Relaxed structures: Pb3CdSeTe3

Biaxial strain was applied to Pb3CdSeTe3 in the (001) plane. Positive strain is tensile. Indices refer to the conventional cell of the ordered crystal (Cm). The atoms and the rest of the lattice relaxed, so that the only stress is the imposed one.

Pb3CdSeTe3 (Cm), relaxed in PBEsol (VASP):
{"group": "Cm", "cell": {"a": 14.589, "b": 4.411, "c": 7.687, "beta": 99.39}, "sites": [["Cd", "2a", 0.3707, 0, 0.1037], ["Pb", "2a", 0.1271, 0.5, 0.8658], ["Pb", "2a", 0.1307, 0, 0.3849], ["Pb", "2a", 0.3691, 0.5, 0.6353], ["Se", "2a", 0.2507, 0, 0.7642], ["Te", "2a", 0.2621, 0.5, 0.2394], ["Te", "2a", 0.4946, 0, 0.4902], ["Te", "2a", 0.4949, 0.5, 0.0165]]}

Pb3CdSeTe3 (Cm), +1% biaxial strain in the (001) plane, relaxed in r2SCAN (VASP):
{"group": "Cm", "cell": {"a": 14.96, "b": 4.486, "c": 7.843, "beta": 97.91}, "sites": [["Cd", "2a", 0.3617, 0, 0.0806], ["Pb", "2a", 0.1248, 0, 0.3715], ["Pb", "2a", 0.1279, 0.5, 0.8682], ["Pb", "2a", 0.3686, 0.5, 0.6287], ["Se", "2a", 0.2517, 0, 0.7644], ["Te", "2a", 0.004, 0.5, 0.5141], ["Te", "2a", 0.2672, 0.5, 0.2495], ["Te", "2a", 0.4942, 0.5, 0.023]]}

Pb3CdSeTe3 (Cm), +1% biaxial strain in the (001) plane, relaxed in PBEsol (VASP):
{"group": "Cm", "cell": {"a": 14.738, "b": 4.456, "c": 7.601, "beta": 98.97}, "sites": [["Cd", "2a", 0.1283, 0.5, 0.8935], ["Pb", "2a", 0.1311, 0, 0.3646], ["Pb", "2a", 0.3693, 0.5, 0.6143], ["Pb", "2a", 0.3729, 0, 0.1339], ["Se", "2a", 0.2488, 0.5, 0.2349], ["Te", "2a", 0.0047, 0, 0.9847], ["Te", "2a", 0.0062, 0.5, 0.5124], ["Te", "2a", 0.2387, 0, 0.7616]]}

Pb3CdSeTe3 (Cm), +2% biaxial strain in the (001) plane, relaxed in r2SCAN (VASP):
{"group": "Cm", "cell": {"a": 15.111, "b": 4.53, "c": 7.761, "beta": 97.44}, "sites": [["Cd", "2a", 0.1395, 0.5, 0.9171], ["Pb", "2a", 0.1328, 0, 0.3702], ["Pb", "2a", 0.3738, 0, 0.131], ["Pb", "2a", 0.3763, 0.5, 0.6268], ["Se", "2a", 0.2463, 0.5, 0.2367], ["Te", "2a", 0.0041, 0, 0.9784], ["Te", "2a", 0.2318, 0, 0.7516], ["Te", "2a", 0.4955, 0, 0.4881]]}

Pb3CdSeTe3 (Cm), +2% biaxial strain in the (001) plane, relaxed in PBEsol (VASP):
{"group": "Cm", "cell": {"a": 14.885, "b": 4.5, "c": 7.518, "beta": 98.61}, "sites": [["Cd", "2a", 0.1279, 0.5, 0.8917], ["Pb", "2a", 0.1314, 0, 0.3645], ["Pb", "2a", 0.3695, 0.5, 0.614], ["Pb", "2a", 0.373, 0, 0.1336], ["Se", "2a", 0.2478, 0.5, 0.2333], ["Te", "2a", 0.004, 0, 0.9857], ["Te", "2a", 0.007, 0.5, 0.515], ["Te", "2a", 0.2394, 0, 0.7622]]}

Pb3CdSeTe3 (Cm), +3% biaxial strain in the (001) plane, relaxed in r2SCAN (VASP):
{"group": "Cm", "cell": {"a": 15.248, "b": 4.575, "c": 7.635, "beta": 100.29}, "sites": [["Cd", "2a", 0.1405, 0.5, 0.8791], ["Pb", "2a", 0.1344, 0, 0.3588], ["Pb", "2a", 0.3762, 0, 0.1283], ["Pb", "2a", 0.3776, 0.5, 0.6161], ["Se", "2a", 0.2334, 0.5, 0.2287], ["Te", "2a", 0.0061, 0.5, 0.5315], ["Te", "2a", 0.2397, 0, 0.7623], ["Te", "2a", 0.4921, 0.5, 0.9951]]}

Pb3CdSeTe3 (Cm), +3% biaxial strain in the (001) plane, relaxed in PBEsol (VASP):
{"group": "Cm", "cell": {"a": 15.031, "b": 4.544, "c": 7.435, "beta": 98.36}, "sites": [["Cd", "2a", 0.1284, 0.5, 0.8903], ["Pb", "2a", 0.132, 0, 0.3642], ["Pb", "2a", 0.3702, 0.5, 0.6139], ["Pb", "2a", 0.3735, 0, 0.133], ["Se", "2a", 0.2457, 0.5, 0.231], ["Te", "2a", 0.0022, 0, 0.9869], ["Te", "2a", 0.0079, 0.5, 0.5184], ["Te", "2a", 0.2401, 0, 0.7622]]}

Pb3CdSeTe3 (Cm), +3% biaxial strain in the (001) plane, other dimensions held, relaxed in r2SCAN (VASP):
{"group": "Cm", "cell": {"a": 15.255, "b": 4.575, "c": 7.933, "beta": 98.63}, "sites": [["Cd", "2a", 0.1363, 0.5, 0.9235], ["Pb", "2a", 0.1283, 0, 0.3761], ["Pb", "2a", 0.3685, 0, 0.1347], ["Pb", "2a", 0.3754, 0.5, 0.6327], ["Se", "2a", 0.2499, 0.5, 0.2301], ["Te", "2a", 0.009, 0, 0.9732], ["Te", "2a", 0.2359, 0, 0.7469], ["Te", "2a", 0.4968, 0, 0.4828]]}

Pb3CdSeTe3 (Cm), +3% biaxial strain in the (001) plane, other dimensions held, relaxed in PBEsol (VASP):
{"group": "Cm", "cell": {"a": 15.03, "b": 4.544, "c": 7.693, "beta": 99.67}, "sites": [["Cd", "2a", 0.3716, 0, 0.107], ["Pb", "2a", 0.1285, 0.5, 0.867], ["Pb", "2a", 0.1291, 0, 0.3832], ["Pb", "2a", 0.3692, 0.5, 0.6346], ["Se", "2a", 0.2527, 0, 0.7684], ["Te", "2a", 0.2603, 0.5, 0.2392], ["Te", "2a", 0.4932, 0, 0.4861], ["Te", "2a", 0.4954, 0.5, 0.0146]]}
